Relaxed structures: Ni2AsSb

One point defect at a time was put into Ni2AsSb: Sb vacancy; As interstitial. The perfect cell has 32 atoms. Its lattice was held, and the atoms relaxed.

A neutral Sb vacancy in Ni2AsSb (P-6m2), 32-atom cell, relaxed in PBEsol:
{"group": "P-6m2", "cell": {"a": 7.524, "c": 10.045}, "sites": [["As", "2i", "2/3", "1/3", 0.2507], ["As", "6n", 0.1638, 0.3275, 0.2422], ["Ni", "2h", "1/3", "2/3", 0.1287], ["Ni", "2h", "1/3", "2/3", 0.3656], ["Ni", "6n", 0.3313, 0.1656, 0.3692], ["Ni", "6n", 0.3342, 0.1671, 0.1302], ["Sb", "1b", 0, 0, 0.5], ["Sb", "3j", 0.5011, 0.0023, 0], ["Sb", "3k", 0.0021, 0.5011, 0.5]]}

A neutral As interstitial in Ni2AsSb (P-6m2), 32-atom cell, relaxed in PBEsol:
33
Lattice="3.7618 6.5156 0 3.7618 -6.5156 0 0 0 -10.0453" pbc="T T T"
Sb 3.762 0.14 -9.876
Sb 2.116 3.324 -9.901
Sb 5.408 3.324 -9.901
Ni 3.762 -2.166 -8.738
Ni 1.778 1.145 -8.746
Ni 5.745 1.145 -8.746
Ni 3.762 4.602 -8.626
As 3.762 -4.277 -7.489
As 1.9 -1.009 -7.507
As 5.624 -1.009 -7.507
As 3.762 2.22 -7.476
Ni 1.877 1.131 -6.351
Ni 5.647 1.131 -6.351
Ni 3.762 -2.103 -6.348
Ni 3.762 4.365 -6.313
Sb 3.762 -6.487 -5.099
Sb 1.885 -3.212 -5.076
Sb 5.639 -3.212 -5.076
Sb 3.762 0.062 -5.053
Ni 3.762 -2.125 -3.772
Ni 1.896 1.143 -3.767
Ni 5.628 1.143 -3.767
Ni 3.762 4.352 -3.793
As 3.762 -4.394 -2.793
As 1.737 -0.963 -2.649
As 5.787 -0.963 -2.649
As 3.762 2.201 -2.557
As 3.762 -1.983 -1.472
Ni 3.762 4.365 -1.408
Ni 1.975 1.105 -1.335
Ni 5.548 1.105 -1.335
Ni 3.762 -4.09 -0.494
Sb 3.762 6.506 -0.109
